Computed properties of Ta2Nb2CN2 (I-4m2)

This crystal was derived from Nb4CN2 (I-4m2; itself made from Nb4N3 by substitution) by making a 1 + 1 superlattice of Nb and Ta (001) planes.

Method
The geometry is from PBEsol (VASP, 520 eV cutoff) under symmetry constraints. Values from the machine-learned potential PET-OMat-S follow a separate relaxation.

Computing times, on virtual CPUs of a shared server
Method | k-points | One run
PBEsol (VASP) | 9×9×9 | 1.9 min on 1 CPU
rSCAN (VASP) | 9×9×9 | 2.8 min on 2 CPUs
PET-OMat-S | n/a | under 1 s on 1 CPU
One run is the wall time to compute the 7-atom cell from scratch, at fixed geometry with those k-points, plus any analysis of its bands, orbitals and charges, which differs between methods.

The density of states is a broadened average over interpolated bands, and can be 20% or more from the value at the Fermi level itself. The formation energy's elemental references include diamond-cubic C.

Structure
data_Ta2Nb2CN2
_symmetry_space_group_name_H-M 'I-4m2'
_symmetry_Int_Tables_number 119
_cell_length_a 4.383
_cell_length_b 4.383
_cell_length_c 8.62
_cell_angle_alpha 90
_cell_angle_beta 90
_cell_angle_gamma 90
loop_
_atom_site_label
_atom_site_fract_x
_atom_site_fract_y
_atom_site_fract_z
C1 0 0.5 0.25
N1 0.5 0 0.25
N2 0 0 0
Ta1 0 0.5 0.0009
Nb1 0 0 0.2534

Properties
Property | Method and value
Formation energy (eV/atom) | PBEsol gives −0.968, PET-OMat-S gives −0.833
Volume per atom (Å³) | PBEsol gives 11.83, PET-OMat-S gives 12.26
Bulk modulus (GPa) | PET-OMat-S gives 288
Density of states within 0.4 eV of E_F (states/eV per atom) | PBEsol gives 0.44

It has no band gap in PBEsol, and the states at the Fermi level are mainly Nb d and Ta d.

Stability
At 0 K, PET-OMat-S finds no imaginary vibration in a supercell of 56 atoms.